Relaxed structures: ZnO

In ZnO, one Zn atom in 16 was replaced by Co, Ge or As. All runs used one cell of 32 atoms, in which the atoms and the lattice relaxed.

Co substituting for Zn in ZnO (F-43m), 1 in 16, spin-polarized, relaxed in r2SCAN (VASP):
{"group": "I-43m", "cell": {"a": 9.123}, "sites": [["Co", "2a", 0, 0, 0], ["O", "8c", 0.1248, 0.1248, 0.1248], ["O", "24g", 0.125, 0.3749, 0.3749], ["Zn", "6b", 0, 0, 0.5], ["Zn", "24g", 0, 0.2499, 0.7501]]}

Co substituting for Zn in ZnO (F-43m), 1 in 16, spin-polarized, relaxed in PBEsol (VASP):
{"group": "I-43m", "cell": {"a": 9.112}, "sites": [["Co", "2a", 0, 0, 0], ["O", "8c", 0.1236, 0.1236, 0.1236], ["O", "24g", 0.1249, 0.3748, 0.3748], ["Zn", "6b", 0, 0, 0.5], ["Zn", "24g", 0.0001, 0.2497, 0.7503]]}

Ge substituting for Zn in ZnO (F-43m), 1 in 16, relaxed in r2SCAN (VASP):
{"group": "I-43m", "cell": {"a": 9.174}, "sites": [["Ge", "2a", 0, 0, 0], ["O", "8c", 0.1221, 0.1221, 0.1221], ["O", "24g", 0.1242, 0.3748, 0.3748], ["Zn", "6b", 0, 0, 0.5], ["Zn", "24g", 0.0029, 0.2519, 0.7481]]}

Ge substituting for Zn in ZnO (F-43m), 1 in 16, relaxed in PBEsol (VASP):
{"group": "I-43m", "cell": {"a": 9.163}, "sites": [["Ge", "2a", 0, 0, 0], ["O", "8c", 0.12, 0.12, 0.12], ["O", "24g", 0.1241, 0.3745, 0.3745], ["Zn", "6b", 0, 0, 0.5], ["Zn", "24g", 0.0032, 0.2519, 0.7481]]}

As substituting for Zn in ZnO (F-43m), 1 in 16, relaxed in r2SCAN (VASP):
{"group": "R3m", "cell": {"a": 13.096, "c": 7.818}, "sites": [["As", "3a", 0, 0, 0.961], ["O", "3a", 0, 0, 0.1979], ["O", "9b", 0.0896, 0.1791, 0.9245], ["O", "9b", 0.163, 0.0815, 0.5818], ["O", "9b", 0.1679, 0.3359, 0.5878], ["O", "18c", 0.0024, 0.2498, 0.2564], ["Zn", "9b", 0.0848, 0.1695, 0.6628], ["Zn", "9b", 0.1678, 0.0839, 0.3282], ["Zn", "9b", 0.1688, 0.3375, 0.3339], ["Zn", "18c", 0.0784, 0.4108, 0.6717]]}

As substituting for Zn in ZnO (F-43m), 1 in 16, relaxed in PBEsol (VASP):
{"group": "R3m", "cell": {"a": 13.074, "c": 7.83}, "sites": [["As", "3a", 0, 0, 0.9669], ["O", "3a", 0, 0, 0.2091], ["O", "9b", 0.0894, 0.1788, 0.9227], ["O", "9b", 0.1634, 0.0817, 0.5824], ["O", "9b", 0.1678, 0.3356, 0.5867], ["O", "18c", 0.0021, 0.2497, 0.2552], ["Zn", "9b", 0.0847, 0.1694, 0.6623], ["Zn", "9b", 0.1677, 0.0839, 0.3296], ["Zn", "9b", 0.1684, 0.3367, 0.3333], ["Zn", "18c", 0.0784, 0.4106, 0.671]]}
